Relaxed structures: Rb2PtBr2I4

One point defect at a time was put into Rb2PtBr2I4: Br interstitial; Rb interstitial. The perfect cell has 36 atoms. Its lattice was held, and the atoms relaxed.

A neutral Br interstitial in Rb2PtBr2I4 (I4/mmm), 36-atom cell, spin-polarized, relaxed in r2SCAN:
{"group": "I4/mmm", "cell": {"a": 11.221, "c": 21.867}, "sites": [["Br", "2a", 0, 0, 0], ["Br", "4e", 0, 0, 0.1433], ["Br", "4e", 0, 0, 0.3713], ["Br", "8g", 0, 0.5, 0.1142], ["I", "8i", 0, 0.2625, 0], ["I", "8j", 0, 0.2611, 0.5], ["I", "16n", 0, 0.2396, 0.2548], ["Pt", "4c", 0, 0.5, 0], ["Pt", "4e", 0, 0, 0.2564], ["Rb", "16m", 0.2498, 0.2498, 0.3743]]}

A neutral Br interstitial in Rb2PtBr2I4 (I4/mmm), 36-atom cell, spin-polarized, relaxed in PBEsol:
{"group": "I4/mmm", "cell": {"a": 10.98, "c": 21.589}, "sites": [["Br", "2a", 0, 0, 0], ["Br", "4e", 0, 0, 0.1418], ["Br", "4e", 0, 0, 0.3713], ["Br", "8g", 0, 0.5, 0.115], ["I", "8i", 0, 0.2605, 0], ["I", "8j", 0, 0.2581, 0.5], ["I", "16n", 0, 0.2431, 0.254], ["Pt", "4c", 0, 0.5, 0], ["Pt", "4e", 0, 0, 0.2557], ["Rb", "16m", 0.2491, 0.2491, 0.3735]]}

A neutral Rb interstitial in Rb2PtBr2I4 (I4/mmm), 36-atom cell, relaxed in r2SCAN:
{"group": "I4/mmm", "cell": {"a": 11.221, "c": 21.867}, "sites": [["Br", "4e", 0, 0, 0.1406], ["Br", "4e", 0, 0, 0.3675], ["Br", "8g", 0, 0.5, 0.115], ["I", "8i", 0, 0.2709, 0], ["I", "8j", 0, 0.2556, 0.5], ["I", "16n", 0, 0.2425, 0.2521], ["Pt", "4c", 0, 0.5, 0], ["Pt", "4e", 0, 0, 0.254], ["Rb", "2a", 0, 0, 0], ["Rb", "16m", 0.2431, 0.2431, 0.3718]]}

A neutral Rb interstitial in Rb2PtBr2I4 (I4/mmm), 36-atom cell, relaxed in PBEsol:
{"group": "I4/mmm", "cell": {"a": 10.98, "c": 21.589}, "sites": [["Br", "4e", 0, 0, 0.1404], ["Br", "4e", 0, 0, 0.3687], ["Br", "8g", 0, 0.5, 0.1158], ["I", "8i", 0, 0.269, 0], ["I", "8j", 0, 0.2526, 0.5], ["I", "16n", 0, 0.2455, 0.2524], ["Pt", "4c", 0, 0.5, 0], ["Pt", "4e", 0, 0, 0.2545], ["Rb", "2a", 0, 0, 0], ["Rb", "16m", 0.2437, 0.2437, 0.3718]]}
